In4Sb4SeS3 (Cm)

This crystal was modelled from InSbSe (Pm) by replacing 75% of the Se by S in an ordered pattern.

How was it computed?
The geometry is from HSE06+D3 (VASP, 450 eV cutoff) under symmetry constraints. Single-point runs followed with r2SCAN+rVV10 (VASP). Values from r2SCAN+D3(BJ) (VASP) follow a separate relaxation.

Computing times, on virtual CPUs of a shared Intel Xeon server
Method | k-points | One run
HSE06+D3 (VASP) | 2×2×2 | 5.1 min on 12 CPUs
r2SCAN+D3(BJ) (VASP) | 4×4×4 | 3.8 min on 4 CPUs
r2SCAN+rVV10 (VASP) | 4×4×4 | 11 min on 2 CPUs
OFR2 (VASP) | 4×4×4 | 13 min on 2 CPUs
TPSSh (VASP) | 2×2×2 | 4 min on 6 CPUs
One run is the wall time to compute the 12-atom cell from scratch, at fixed geometry with those k-points, plus any analysis of its bands, orbitals and charges, which differs between methods. Semilocal runs correct the energies, forces and stresses of HSE06+D3 (VASP) for a coarse k-mesh, and a single run's time leaves them out.

Spin-orbit coupling is left out of the properties listed below, though the crystal holds Sb. The formation energy's elemental references include the S8 molecule. HSE06+D3 (VASP): In tests on layered crystals, this functional mostly had a layer's own lattice within 1%, but put the layers 2 to 3% too far apart. The HSE06+D3 k-mesh is coarse, which can put its gap about 0.05 eV off.

What does the calculation predict?
Property | Method and value
Band gap (eV) | HSE06+D3 gives 1.49, r2SCAN+D3(BJ) gives 1.10, r2SCAN+rVV10 gives 1.12
Formation energy (eV/atom) | r2SCAN+D3(BJ) gives −0.454
Volume per atom (Å³) | HSE06+D3 gives 32.07, r2SCAN+D3(BJ) gives 31.37
Harmonic-mean electron mass (m_e) | HSE06+D3 gives 0.365, r2SCAN+D3(BJ) gives 0.392

In HSE06+D3 the gap is indirect; the valence edge is mainly Sb p and S p. Rev-vdW-DF2 in the program VASP disagrees on the harmonic-mean electron mass, giving 0.500 m_e.

Where are the atoms?
Monoclinic, Cm (No. 8), with a = 13.244 Å, b = 8.000 Å, c = 8.497 Å, β = 121.2°
S 4b (0.3886, 0.250, 0.875), 2a (0.1204, 0, 0.824)
Se 2a (0.6131, 0, 0.800)
In 4b (0.2506, 0.248, 0.994), 2a (0.5232, 0, 0.014), 2a (0.0244, 0, 0.016)
Sb 4b (0.3390, 0.250, 0.377), 2a (0.6925, 0, 0.391), 2a (0.1932, 0, 0.393)